Relaxed structures: Pt5S4Se5Te

One point defect at a time was put into Pt5S4Se5Te: S-on-Se antisite (site 4 of 5); S-on-Pt antisite (site 4 of 5). The perfect cell has 45 atoms. Its lattice was held, and the atoms relaxed.

A neutral S-on-Se antisite (site 4 of 5) in Pt5S4Se5Te (P3m1), 45-atom cell, relaxed in r2SCAN+D3(BJ):
{"group": "P31m", "cell": {"a": 6.38, "c": 26.032}, "sites": [["Pt", "3c", 0, 0.6664, 0.6006], ["Pt", "3c", 0, 0.6667, 0.7944], ["Pt", "3c", 0, 0.6667, 0.0091], ["Pt", "3c", 0, 0.6667, 0.2021], ["Pt", "3c", 0, 0.6708, 0.3963], ["S", "1a", 0, 0, 0.2467], ["S", "1a", 0, 0, 0.4417], ["S", "1a", 0, 0, 0.8389], ["S", "2b", "1/3", "2/3", 0.2466], ["S", "2b", "1/3", "2/3", 0.8389], ["S", "3c", 0, 0.3333, 0.7498], ["S", "3c", 0, 0.3335, 0.1576], ["Se", "1a", 0, 0, 0.0615], ["Se", "1a", 0, 0, 0.651], ["Se", "2b", "1/3", "2/3", 0.0615], ["Se", "2b", "1/3", "2/3", 0.4469], ["Se", "2b", "1/3", "2/3", 0.6513], ["Se", "3c", 0, 0.3326, 0.5498], ["Se", "3c", 0, 0.337, 0.3459], ["Te", "3c", 0, 0.3334, 0.9509]]}

A neutral S-on-Se antisite (site 4 of 5) in Pt5S4Se5Te (P3m1), 45-atom cell, relaxed in rVV10:
{"group": "P31m", "cell": {"a": 6.538, "c": 25.604}, "sites": [["Pt", "3c", 0, 0.3288, 0.6031], ["Pt", "3c", 0, 0.3332, 0.798], ["Pt", "3c", 0, 0.3333, 0.992], ["Pt", "3c", 0, 0.3333, 0.2046], ["Pt", "3c", 0, 0.3338, 0.3997], ["S", "1a", 0, 0, 0.1587], ["S", "1a", 0, 0, 0.5563], ["S", "1a", 0, 0, 0.7521], ["S", "2b", "1/3", "2/3", 0.1587], ["S", "2b", "1/3", "2/3", 0.7521], ["S", "3c", 0, 0.6664, 0.844], ["S", "3c", 0, 0.6666, 0.2507], ["Se", "1a", 0, 0, 0.3476], ["Se", "1a", 0, 0, 0.9379], ["Se", "2b", "1/3", "2/3", 0.3472], ["Se", "2b", "1/3", "2/3", 0.5508], ["Se", "2b", "1/3", "2/3", 0.9379], ["Se", "3c", 0, 0.6625, 0.6552], ["Se", "3c", 0, 0.6673, 0.4522], ["Te", "3c", 0, 0.6666, 0.052]]}

A neutral S-on-Pt antisite (site 4 of 5) in Pt5S4Se5Te (P3m1), 45-atom cell, relaxed in r2SCAN+D3(BJ):
{"group": "P31m", "cell": {"a": 6.38, "c": 26.032}, "sites": [["Pt", "1a", 0, 0, 0.0087], ["Pt", "1a", 0, 0, 0.2011], ["Pt", "1a", 0, 0, 0.3944], ["Pt", "1a", 0, 0, 0.7965], ["Pt", "2b", "1/3", "2/3", 0.0087], ["Pt", "2b", "1/3", "2/3", 0.2011], ["Pt", "2b", "1/3", "2/3", 0.3943], ["Pt", "2b", "1/3", "2/3", 0.6013], ["Pt", "2b", "1/3", "2/3", 0.7964], ["S", "1a", 0, 0, 0.6016], ["S", "3c", 0, 0.3331, 0.8407], ["S", "3c", 0, 0.3334, 0.2456], ["S", "3c", 0, 0.6661, 0.7516], ["S", "3c", 0, 0.6667, 0.1567], ["Se", "3c", 0, 0.3333, 0.0611], ["Se", "3c", 0, 0.334, 0.4453], ["Se", "3c", 0, 0.3403, 0.6542], ["Se", "3c", 0, 0.6607, 0.5484], ["Se", "3c", 0, 0.6671, 0.3438], ["Te", "3c", 0, 0.6666, 0.9506]]}

A neutral S-on-Pt antisite (site 4 of 5) in Pt5S4Se5Te (P3m1), 45-atom cell, relaxed in rVV10:
{"group": "P31m", "cell": {"a": 6.538, "c": 25.604}, "sites": [["Pt", "1a", 0, 0, 0.2029], ["Pt", "1a", 0, 0, 0.6052], ["Pt", "1a", 0, 0, 0.7988], ["Pt", "1a", 0, 0, 0.9924], ["Pt", "2b", "1/3", "2/3", 0.2029], ["Pt", "2b", "1/3", "2/3", 0.3986], ["Pt", "2b", "1/3", "2/3", 0.6052], ["Pt", "2b", "1/3", "2/3", 0.7988], ["Pt", "2b", "1/3", "2/3", 0.9924], ["S", "1a", 0, 0, 0.3979], ["S", "3c", 0, 0.3333, 0.8447], ["S", "3c", 0, 0.3344, 0.2495], ["S", "3c", 0, 0.6665, 0.7529], ["S", "3c", 0, 0.6671, 0.1573], ["Se", "3c", 0, 0.3327, 0.6574], ["Se", "3c", 0, 0.3409, 0.4534], ["Se", "3c", 0, 0.6576, 0.3438], ["Se", "3c", 0, 0.6655, 0.5525], ["Se", "3c", 0, 0.6667, 0.9384], ["Te", "3c", 0, 0.3335, 0.0524]]}
